Relaxed structures: GeTe

In GeTe, one Ge atom in 16 was replaced by Na or V. All runs used one cell of 32 atoms, in which the atoms and the lattice relaxed.

Na substituting for Ge in GeTe (R3m), 1 in 16, relaxed in r2SCAN (doubtful):
{"group": "R3m", "cell": {"a": 16.748, "c": 11.07}, "sites": [["Ge", "9b", 0.0831, 0.1663, 0.6673], ["Ge", "9b", 0.1659, 0.0829, 0.3313], ["Ge", "9b", 0.1691, 0.3381, 0.3436], ["Ge", "18c", 0.0852, 0.4151, 0.6618], ["Na", "3a", 0, 0, 0.0253], ["Te", "3a", 0, 0, 0.5346], ["Te", "9b", 0.0842, 0.1684, 0.2059], ["Te", "9b", 0.1667, 0.3333, 0.8665], ["Te", "9b", 0.1726, 0.0863, 0.8631], ["Te", "18c", 0.0858, 0.4181, 0.2037]]}

Na substituting for Ge in GeTe (R3m), 1 in 16, relaxed in PBEsol:
{"group": "R3m", "cell": {"a": 16.649, "c": 10.501}, "sites": [["Ge", "9b", 0.0838, 0.1675, 0.6713], ["Ge", "9b", 0.1649, 0.0825, 0.3364], ["Ge", "9b", 0.1685, 0.337, 0.3512], ["Ge", "18c", 0.0853, 0.4159, 0.6688], ["Na", "3a", 0, 0, 0.0272], ["Te", "3a", 0, 0, 0.5274], ["Te", "9b", 0.0854, 0.1708, 0.2006], ["Te", "9b", 0.1667, 0.3334, 0.8612], ["Te", "9b", 0.1702, 0.0851, 0.8584], ["Te", "18c", 0.0844, 0.4166, 0.1969]]}

V substituting for Ge in GeTe (R3m), 1 in 16, spin-polarized, relaxed in r2SCAN:
{"group": "R3m", "cell": {"a": 16.713, "c": 11.018}, "sites": [["Ge", "9b", 0.0002, 0.5001, 0.9968], ["Ge", "9b", 0.0829, 0.1657, 0.6688], ["Ge", "9b", 0.1676, 0.0838, 0.334], ["Ge", "18c", 0.0838, 0.4152, 0.6648], ["Te", "3a", 0, 0, 0.5364], ["Te", "9b", 0.0803, 0.1607, 0.1988], ["Te", "9b", 0.1622, 0.0811, 0.8764], ["Te", "9b", 0.1667, 0.3334, 0.868], ["Te", "18c", 0.0841, 0.4173, 0.2018], ["V", "3a", 0, 0, 0.0213]]}

V substituting for Ge in GeTe (R3m), 1 in 16, spin-polarized, relaxed in PBEsol:
{"group": "R3m", "cell": {"a": 16.57, "c": 10.483}, "sites": [["Ge", "9b", 0.0015, 0.5007, 0.0031], ["Ge", "9b", 0.0833, 0.1666, 0.6743], ["Ge", "9b", 0.1671, 0.0835, 0.3414], ["Ge", "18c", 0.0844, 0.4155, 0.6707], ["Te", "3a", 0, 0, 0.53], ["Te", "9b", 0.0796, 0.1592, 0.1928], ["Te", "9b", 0.1596, 0.0798, 0.8713], ["Te", "9b", 0.1667, 0.3334, 0.8627], ["Te", "18c", 0.0835, 0.4168, 0.1958], ["V", "3a", 0, 0, 0.0198]]}
